Tetragonal Cd8SeTe7 from first principles

Cd8SeTe7 was modelled from Hg8SeTe7 (P-42m; itself made from HgTe by substitution) by replacing Hg by Cd.

Method
PBEsol: plane-wave DFT (our DFT code), gave the structure
G0W0@r2SCAN: many-body GW (VASP), at the PBEsol geometry
PET-MAD-S 1.6: machine-learned potential, relaxed for itself

Computing times, on virtual CPUs of a shared AMD EPYC server
Method | k-points | One run
PBEsol (our DFT code) | 4×4×2 | 71 s on 1 CPU
r2SCAN (our DFT code) | 4×4×2 | 86 s on 2 CPUs
HSE06 (VASP) | 2×2×1 | not given
HISS (our DFT code) | 2×2×1 | 45 s on 2 CPUs
G0W0@r2SCAN (VASP) | 2×2×1 | not given
evGW0@r2SCAN (VASP) | 2×2×1 | not given
PET-MAD-S 1.6 | n/a | under 1 s on 1 CPU
One run is the wall time to compute the 16-atom cell from scratch, at fixed geometry with those k-points, plus any analysis of its bands, orbitals and charges, which differs between methods.

The G0W0@r2SCAN gap is rough, as its basis and k-mesh aren't fully converged. Spin-orbit coupling is left out of the properties listed below, though the crystal holds Te.

Properties
Band gap (eV): PBEsol gives 0.58, G0W0@r2SCAN gives 1.60
Formation energy (eV/atom): PBEsol gives −0.401, PET-MAD-S 1.6 gives −0.600
Volume per atom (Å³): PBEsol gives 33.35, PET-MAD-S 1.6 gives 34.39
Bulk modulus (GPa): PBEsol gives 43, PET-MAD-S 1.6 gives 39
Harmonic-mean electron mass (m_e): PBEsol gives 0.052
Harmonic-mean hole mass (m_e): PBEsol gives 0.13

In PBEsol the gap is direct; the valence edge is mainly Te p; the conduction edge is mainly Cd s and Te s. The self-consistent evGW0@r2SCAN in the program VASP gives a band gap of 1.66 eV.

Stability
At 0 K, PBEsol finds no imaginary vibration at the zone centre.

Structure
{"space_group": "P-42m (No. 111)", "abc_angstrom": [6.44, 6.44, 12.867], "angles": [90, 90, 90], "sites": [["Se", "1a", 0, 0, 0], ["Te", "4m", 0, 0.5, 0.2454], ["Te", "1b", 0.5, 0.5, 0.5], ["Te", "1d", 0.5, 0.5, 0], ["Te", "1c", 0, 0, 0.5], ["Cd", "4n", 0.2403, 0.7597, 0.1183], ["Cd", "4n", 0.251, 0.251, 0.3726]]}